Relaxed structures: Sn2SSe

A uniaxial stress strained a sheet of Sn2SSe along a shortest lattice vector. Positive strain is tensile. The atoms and the rest of the lattice relaxed, so that the only stress is the imposed one.

A sheet of Sn2SSe, unstable to distortion according to a learned potential, relaxed in PBE (Quantum ESPRESSO):
4
Lattice="0 -4.2396 0 4.2396 0 0 0 0 15.8858" pbc="T T F"
Sn 0 0 6.571
S 2.12 -2.12 6.737
Sn 2.12 -2.12 9.326
Se 0 0 9.277

A sheet of Sn2SSe, unstable to distortion according to a learned potential, relaxed in rev-vdW-DF2 (VASP):
4
Lattice="0 -4.2075 0 4.2075 0 0 0 0 15.8858" pbc="T T F"
Sn 0 0 6.53
S 2.104 -2.104 6.785
Se 0 0 9.227
Sn 2.104 -2.104 9.369

A sheet of Sn2SSe, unstable to distortion according to a learned potential, relaxed in SCAN (VASP):
4
Lattice="0 -4.19 0 4.19 0 0 0 0 15.8858" pbc="T T F"
Sn 0 0 6.522
S 2.095 -2.095 6.819
Se 0 0 9.194
Sn 2.095 -2.095 9.376

A sheet of Sn2SSe, -1.2% uniaxial strain along a shortest lattice vector, relaxed in PBE (Quantum ESPRESSO):
4
Lattice="0 -4.2665 0 4.1886 0 0 0 0 15.8858" pbc="T T F"
Sn 0 0 6.566
S 2.094 -2.133 6.74
Sn 2.094 -2.133 9.331
Se 0 0 9.274

A sheet of Sn2SSe, -1.2% uniaxial strain along a shortest lattice vector, relaxed in rev-vdW-DF2 (VASP):
4
Lattice="0 -4.2333 0 4.1568 0 0 0 0 15.8858" pbc="T T F"
Sn 0 0 6.523
S 2.078 -2.117 6.791
Se 0 0 9.219
Sn 2.078 -2.117 9.377

A sheet of Sn2SSe, -1.2% uniaxial strain along a shortest lattice vector, relaxed in SCAN (VASP):
4
Lattice="0 -4.2139 0 4.139 0 0 0 0 15.8858" pbc="T T F"
Sn 0 0 6.518
S 2.07 -2.107 6.821
Se 0 0 9.191
Sn 2.07 -2.107 9.381

A sheet of Sn2SSe, +1.2% uniaxial strain along a shortest lattice vector, relaxed in PBE (Quantum ESPRESSO):
4
Lattice="0 -4.2135 0 4.2903 0 0 0 0 15.8858" pbc="T T F"
Sn 0 0 6.575
S 2.145 -2.107 6.735
Sn 2.145 -2.107 9.321
Se 0 0 9.279

A sheet of Sn2SSe, +1.2% uniaxial strain along a shortest lattice vector, relaxed in rev-vdW-DF2 (VASP):
4
Lattice="0 -4.1831 0 4.2578 0 0 0 0 15.8858" pbc="T T F"
Sn 0 0 6.539
S 2.129 -2.092 6.778
Se 0 0 9.234
Sn 2.129 -2.092 9.36

A sheet of Sn2SSe, +1.2% uniaxial strain along a shortest lattice vector, relaxed in SCAN (VASP):
4
Lattice="0 -4.1678 0 4.2396 0 0 0 0 15.8858" pbc="T T F"
Sn 0 0 6.529
S 2.12 -2.084 6.814
Se 0 0 9.198
Sn 2.12 -2.084 9.37

A sheet of Sn2SSe, +2.4% uniaxial strain along a shortest lattice vector, relaxed in PBE (Quantum ESPRESSO):
4
Lattice="0 -4.1883 0 4.3412 0 0 0 0 15.8858" pbc="T T F"
Sn 0 0 6.58
S 2.171 -2.094 6.733
Sn 2.171 -2.094 9.316
Se 0 0 9.281

A sheet of Sn2SSe, +2.4% uniaxial strain along a shortest lattice vector, relaxed in rev-vdW-DF2 (VASP):
4
Lattice="0 -4.1582 0 4.3083 0 0 0 0 15.8858" pbc="T T F"
Sn 0 0 6.546
S 2.154 -2.079 6.773
Se 0 0 9.239
Sn 2.154 -2.079 9.353

A sheet of Sn2SSe, +2.4% uniaxial strain along a shortest lattice vector, relaxed in SCAN (VASP):
4
Lattice="0 -4.1461 0 4.2898 0 0 0 0 15.8858" pbc="T T F"
Sn 0 0 6.535
S 2.145 -2.073 6.81
Se 0 0 9.201
Sn 2.145 -2.073 9.365

A sheet of Sn2SSe, +2.4% uniaxial strain along a shortest lattice vector, other dimensions held, relaxed in PBE (Quantum ESPRESSO):
4
Lattice="0 -4.2394 0 4.3412 0 0 0 0 15.8858" pbc="T T F"
Sn 0 0 6.589
S 2.171 -2.12 6.728
Sn 2.171 -2.12 9.307
Se 0 0 9.286

A sheet of Sn2SSe, +2.4% uniaxial strain along a shortest lattice vector, other dimensions held, relaxed in rev-vdW-DF2 (VASP):
4
Lattice="0 -4.2073 0 4.3083 0 0 0 0 15.8858" pbc="T T F"
Sn 0 0 6.557
S 2.154 -2.104 6.766
Se 0 0 9.248
Sn 2.154 -2.104 9.341

A sheet of Sn2SSe, +2.4% uniaxial strain along a shortest lattice vector, other dimensions held, relaxed in SCAN (VASP):
4
Lattice="0 -4.1893 0 4.2898 0 0 0 0 15.8858" pbc="T T F"
Sn 0 0 6.543
S 2.145 -2.095 6.804
Se 0 0 9.206
Sn 2.145 -2.095 9.357
